Zn5NiV4O16 (C2/m)

Zn5NiV4O16 was derived from Zn3V2O8 (Cmce) by replacing 16.7% of the Zn by Ni in an ordered pattern.

How was it computed?
The geometry is from HSE06 (420 eV cutoff) under symmetry constraints. Values from r2SCAN and the machine-learned potential MACE-MPA-0 follow a separate relaxation.

Computing times, on virtual CPUs of a shared AMD EPYC server
Method | k-points | One run
HSE06 | 3×3×2 | 74 s on 4 CPUs
r2SCAN | 4×4×3 | 81 s on 2 CPUs
MACE-MPA-0 | n/a | 1.2 s on 1 CPU
PBEsol+DMFT (w2dynamics) | 6×6×4 | not given
One run is the wall time to compute the 26-atom cell from scratch, at fixed geometry with those k-points, plus any analysis of its bands, orbitals and charges, which differs between methods. Semilocal runs correct the energies, forces and stresses of HSE06 for a coarse k-mesh, and a single run's time leaves them out. DMFT's k-points and times are for primitive cells, which can have fewer atoms, and one run covers its bands and all the iterations of its loop.

The HSE06 k-mesh is coarse, which can put its gap about 0.05 eV off. The spins were started parallel, and another order may lie lower.

Where are the atoms?
data_Zn5NiV4O16
_symmetry_space_group_name_H-M 'C2/m'
_symmetry_Int_Tables_number 12
_cell_length_a 11.541
_cell_length_b 6.039
_cell_length_c 8.281
_cell_angle_alpha 90
_cell_angle_beta 90.01
_cell_angle_gamma 90
loop_
_atom_site_label
_atom_site_fract_x
_atom_site_fract_y
_atom_site_fract_z
O1 0.0012 0 0.7554
O2 0.4987 0 0.2542
O3 0.2521 0 0.2239
O4 0.2494 0 0.7256
O5 0.1179 0.2253 0.5027
O6 0.3842 0.2285 0.003
V1 0.1218 0 0.6211
V2 0.3794 0 0.1194
Ni1 0 0 0
Zn1 0 0.5 0.5
Zn2 0.1363 0.2487 0.2494

What does the calculation predict?
Property | HSE06 | r2SCAN | MACE-MPA-0
Band gap (eV) | 4.41 | 2.47 | n/a
Formation energy (eV/atom) | −2.025 | −2.119 | n/a
Spin moment per atom (μB) | 0.08 | 0.08 | n/a
Volume per atom (Å³) | 11.10 | 10.98 | 11.67
Bulk modulus (GPa) | n/a | n/a | 113

PBEsol in a DFT program disagrees on the band gap, giving 1.15 eV. Dynamical mean-field theory (PBEsol+DMFT in w2dynamics; U = 8.9 eV and J = 0.93 eV on Ni d; a static U of 8 eV on O p) describes the paramagnet at 600 K. Such results depend on U and J, and a gap is typically 0.6 eV off. The paramagnet is an insulator, whose states are 17% Ni d just below the gap and 1% just above. It has a gap of about 2.9 eV and unscreened d moments of up to 1.8 μB.

What is known of its stability?
At 0 K, HSE06 finds no imaginary vibration at the zone centre.